Relaxed structures: Ca2Ta2O7

In Ca2Ta2O7, every Ta atom was replaced by As or Sb. Each began in the structure of Ca2Ta2O7, and the atoms and the lattice relaxed within its symmetry.

Ca2Ta2O7 (C2/m), relaxed in mBEEF (VASP):
{"group": "C2/m", "cell": {"a": 6.766, "b": 9.804, "c": 5.524, "beta": 101.02}, "sites": [["Ca", "4g", 0, 0.3129, 0], ["O", "2c", 0, 0, 0.5], ["O", "4i", 0.069, 0.5, 0.2949], ["O", "8j", 0.2273, 0.1562, 0.2082], ["Ta", "4i", 0.2481, 0.5, 0.6069]]}

Ca2As2O7 (C2/m), relaxed in r2SCAN (our DFT code):
{"group": "C2/m", "cell": {"a": 7.064, "b": 9.321, "c": 4.909, "beta": 101.5}, "sites": [["As", "4i", 0.226, 0, 0.4092], ["Ca", "4g", 0, 0.3067, 0], ["O", "2c", 0, 0, 0.5], ["O", "4i", 0.119, 0.5, 0.2865], ["O", "8j", 0.234, 0.1494, 0.2237]]}

Ca2As2O7 (C2/m), relaxed in mBEEF (VASP):
{"group": "C2/m", "cell": {"a": 7.142, "b": 9.413, "c": 4.969, "beta": 101.31}, "sites": [["As", "4i", 0.2244, 0, 0.4104], ["Ca", "4g", 0, 0.3063, 0], ["O", "2c", 0, 0, 0.5], ["O", "4i", 0.1227, 0.5, 0.288], ["O", "8j", 0.2331, 0.1483, 0.2258]]}

Ca2As2O7 (C2/m), held on the lattice of Ca2Ta2O7, relaxed in r2SCAN (our DFT code):
{"group": "C2/m", "cell": {"a": 6.709, "b": 9.698, "c": 5.513, "beta": 100.68}, "sites": [["As", "4i", 0.2324, 0, 0.4035], ["Ca", "4g", 0, 0.3125, 0], ["O", "2c", 0, 0, 0.5], ["O", "4i", 0.1147, 0.5, 0.3144], ["O", "8j", 0.2309, 0.1431, 0.2257]]}

Ca2As2O7 (C2/m), held on the lattice of Ca2Ta2O7, relaxed in PBEsol (our DFT code):
{"group": "C2/m", "cell": {"a": 6.67, "b": 9.684, "c": 5.504, "beta": 100.56}, "sites": [["As", "4i", 0.2355, 0, 0.4015], ["Ca", "4g", 0, 0.3116, 0], ["O", "2c", 0, 0, 0.5], ["O", "4i", 0.1103, 0.5, 0.3134], ["O", "8j", 0.2314, 0.1444, 0.2223]]}

Ca2As2O7 (C2/m), held on the lattice of Ca2Ta2O7, relaxed in mBEEF (VASP):
{"group": "C2/m", "cell": {"a": 6.767, "b": 9.801, "c": 5.524, "beta": 101.01}, "sites": [["As", "4i", 0.2304, 0, 0.404], ["Ca", "4g", 0, 0.3132, 0], ["O", "2c", 0, 0, 0.5], ["O", "4i", 0.1166, 0.5, 0.3133], ["O", "8j", 0.2294, 0.1421, 0.2266]]}
